Relaxed structures: HfNbP2

The Nb and Hf atoms of HfNbP2 were arranged in different patterns on the sites that they share. All patterns used one cell of 16 atoms with 8 of these sites, and the atoms and the lattice relaxed.

HfNbP2 (P-6m2), relaxed in PBEsol (VASP):
{"group": "P-6m2", "cell": {"a": 3.579, "c": 12.011}, "sites": [["Hf", "2h", "1/3", "2/3", 0.1376], ["Nb", "2i", "2/3", "1/3", 0.3687], ["P", "1d", "1/3", "2/3", 0.5], ["P", "1e", "2/3", "1/3", 0], ["P", "2g", 0, 0, 0.2573]]}

HfNbP2 (P63mc), relaxed in PBEsol (VASP):
{"group": "P6_3mc", "cell": {"a": 3.589, "c": 11.961}, "sites": [["Hf", "2b", "1/3", "2/3", 0.642], ["Nb", "2b", "1/3", "2/3", 0.3703], ["P", "2a", 0, 0, 0.261], ["P", "2b", "1/3", "2/3", 0.0049]]}

HfNbP2 (P-3m1), P-3m1 order with 10% unlike pairs, relaxed in PBEsol (VASP):
{"group": "P-3m1", "cell": {"a": 3.583, "c": 12.003}, "sites": [["Hf", "2d", "1/3", "2/3", 0.8778], ["Nb", "2d", "1/3", "2/3", 0.6086], ["P", "1a", 0, 0, 0], ["P", "1b", 0, 0, 0.5], ["P", "2d", "1/3", "2/3", 0.2578]]}
